Relaxed structures: PtCu8

One point defect at a time was put into PtCu8: N interstitial; O interstitial. The perfect cell has 27 atoms. Its lattice was held, and the atoms relaxed.

A neutral N interstitial in PtCu8 (I4/mmm), 27-atom cell, relaxed in r2SCAN (VASP):
{"group": "Imm2", "cell": {"a": 7.682, "b": 10.951, "c": 7.682}, "sites": [["Cu", "2b", 0, 0.5, 0.3247], ["Cu", "2b", 0, 0.5, 0.6501], ["Cu", "4c", 0.1703, 0, 0.5004], ["Cu", "4c", 0.1715, 0, 0.8186], ["Cu", "4c", 0.1826, 0, 0.1484], ["Cu", "4d", 0, 0.1692, 0.6532], ["Cu", "4d", 0, 0.1763, 0.3262], ["Cu", "8e", 0.1625, 0.3337, 0.4872], ["Cu", "8e", 0.168, 0.3324, 0.8165], ["Cu", "8e", 0.1703, 0.3335, 0.1589], ["N", "2a", 0, 0, 0.3213], ["Pt", "2b", 0, 0.5, 0.988], ["Pt", "4d", 0, 0.1679, 0.9859]]}

A neutral N interstitial in PtCu8 (I4/mmm), 27-atom cell, relaxed in PBEsol (VASP):
{"group": "Imm2", "cell": {"a": 7.651, "b": 10.9, "c": 7.651}, "sites": [["Cu", "2a", 0, 0, 0.3495], ["Cu", "2a", 0, 0, 0.6753], ["Cu", "4c", 0.1704, 0.5, 0.5003], ["Cu", "4c", 0.1713, 0.5, 0.1814], ["Cu", "4c", 0.1825, 0.5, 0.8514], ["Cu", "4d", 0, 0.324, 0.674], ["Cu", "4d", 0, 0.3311, 0.3467], ["Cu", "8e", 0.1627, 0.1663, 0.5127], ["Cu", "8e", 0.1679, 0.1676, 0.1831], ["Cu", "8e", 0.1701, 0.1665, 0.8413], ["N", "2b", 0, 0.5, 0.6794], ["Pt", "2a", 0, 0, 0.0118], ["Pt", "4d", 0, 0.3324, 0.0139]]}

A neutral O interstitial in PtCu8 (I4/mmm), 27-atom cell, relaxed in r2SCAN (VASP):
{"group": "Imm2", "cell": {"a": 7.682, "b": 10.951, "c": 7.682}, "sites": [["Cu", "2b", 0, 0.5, 0.3248], ["Cu", "2b", 0, 0.5, 0.6506], ["Cu", "4c", 0.1704, 0, 0.8189], ["Cu", "4c", 0.172, 0, 0.5053], ["Cu", "4c", 0.1872, 0, 0.1423], ["Cu", "4d", 0, 0.1695, 0.6532], ["Cu", "4d", 0, 0.1812, 0.3259], ["Cu", "8e", 0.1629, 0.3332, 0.4878], ["Cu", "8e", 0.1689, 0.3332, 0.817], ["Cu", "8e", 0.1711, 0.3335, 0.1584], ["O", "2a", 0, 0, 0.3192], ["Pt", "2b", 0, 0.5, 0.9876], ["Pt", "4d", 0, 0.1679, 0.9868]]}

A neutral O interstitial in PtCu8 (I4/mmm), 27-atom cell, relaxed in PBEsol (VASP):
{"group": "Imm2", "cell": {"a": 7.651, "b": 10.9, "c": 7.651}, "sites": [["Cu", "2a", 0, 0, 0.3489], ["Cu", "2a", 0, 0, 0.6751], ["Cu", "4c", 0.1702, 0.5, 0.1812], ["Cu", "4c", 0.1721, 0.5, 0.4957], ["Cu", "4c", 0.1872, 0.5, 0.8577], ["Cu", "4d", 0, 0.319, 0.6742], ["Cu", "4d", 0, 0.3308, 0.3468], ["Cu", "8e", 0.163, 0.1668, 0.5121], ["Cu", "8e", 0.1689, 0.1668, 0.1826], ["Cu", "8e", 0.1709, 0.1665, 0.8416], ["O", "2b", 0, 0.5, 0.6816], ["Pt", "2a", 0, 0, 0.0121], ["Pt", "4d", 0, 0.3323, 0.013]]}
